Relaxed structures: ZnGe4S5

Hydrostatic pressure was applied to ZnGe4S5. The atoms and the lattice relaxed at each pressure.

ZnGe4S5 (I4/mmm), unstable to distortion according to a learned potential, relaxed in PBEsol (Quantum ESPRESSO):
{"group": "I4/mmm", "cell": {"a": 3.752, "c": 26.221}, "sites": [["Ge", "4e", 0, 0, 0.2015], ["Ge", "4e", 0, 0, 0.4044], ["S", "2b", 0, 0, 0.5], ["S", "4e", 0, 0, 0.0935], ["S", "4e", 0, 0, 0.2994], ["Zn", "2a", 0, 0, 0]]}

ZnGe4S5 (I4/mmm), at 2 GPa, relaxed in PBEsol (Quantum ESPRESSO):
{"group": "I4/mmm", "cell": {"a": 3.716, "c": 25.97}, "sites": [["Ge", "4e", 0, 0, 0.2008], ["Ge", "4e", 0, 0, 0.4036], ["S", "2b", 0, 0, 0.5], ["S", "4e", 0, 0, 0.0944], ["S", "4e", 0, 0, 0.3001], ["Zn", "2a", 0, 0, 0]]}

ZnGe4S5 (I4/mmm), at 4 GPa, relaxed in PBEsol (Quantum ESPRESSO):
{"group": "I4/mmm", "cell": {"a": 3.685, "c": 25.764}, "sites": [["Ge", "4e", 0, 0, 0.2005], ["Ge", "4e", 0, 0, 0.4032], ["S", "2b", 0, 0, 0.5], ["S", "4e", 0, 0, 0.095], ["S", "4e", 0, 0, 0.3005], ["Zn", "2a", 0, 0, 0]]}

ZnGe4S5 (I4/mmm), at 6 GPa, relaxed in PBEsol (Quantum ESPRESSO):
{"group": "I4/mmm", "cell": {"a": 3.657, "c": 25.579}, "sites": [["Ge", "4e", 0, 0, 0.2003], ["Ge", "4e", 0, 0, 0.4029], ["S", "2b", 0, 0, 0.5], ["S", "4e", 0, 0, 0.0954], ["S", "4e", 0, 0, 0.3008], ["Zn", "2a", 0, 0, 0]]}
